Monoclinic Hf4TaNb3Re4 from first principles

Hf4TaNb3Re4 was modelled from HfNbRe (Imma; itself made from HfMo2 by substitution) by replacing 25% of the Nb by Ta in an ordered pattern.

Method
PBEsol: plane-wave DFT (VASP), gave the structure
SevenNet-0: machine-learned potential, relaxed for itself

Computing times, on virtual CPUs of a shared server
Method | k-points | One run
PBEsol (VASP) | 6×6×4 | 2.9 min on 8 CPUs
TPSS (VASP) | 6×6×4 | 5.4 min on 8 CPUs
SevenNet-0 | n/a | under 1 s on 1 CPU
One run is the wall time to compute the 12-atom cell from scratch, at fixed geometry with those k-points, plus any analysis of its bands, orbitals and charges, which differs between methods.

The density of states is a broadened average over interpolated bands, and can be 20% or more from the value at the Fermi level itself.

Properties
Property | Method and value
Formation energy (eV/atom) | PBEsol gives −0.300, SevenNet-0 gives −0.196
Volume per atom (Å³) | PBEsol gives 18.01, SevenNet-0 gives 18.74
Bulk modulus (GPa) | SevenNet-0 gives 192
Density of states within 0.4 eV of E_F (states/eV per atom) | PBEsol gives 0.54

It has no band gap in PBEsol, and the states at the Fermi level are mainly Re d, Nb d and Hf d.

Stability
At 0 K, SevenNet-0 finds it unstable, with imaginary vibration at the zone centre (down to 31i cm⁻¹).

Structure
The crystal is monoclinic, P2/m (No. 10), with a = 5.445 Å, b = 5.291 Å, c = 7.504 Å, β = 90.1°. Its sites are Ta 1c (0, 0, 1/2); Nb 1e (1/2, 1/2, 0), 1b (0, 1/2, 0), 1g (1/2, 0, 1/2); Hf 2m (0.751, 0, 0.122), 2n (0.250, 1/2, 0.622); Re 4o (0.250, 0.250, 0.250).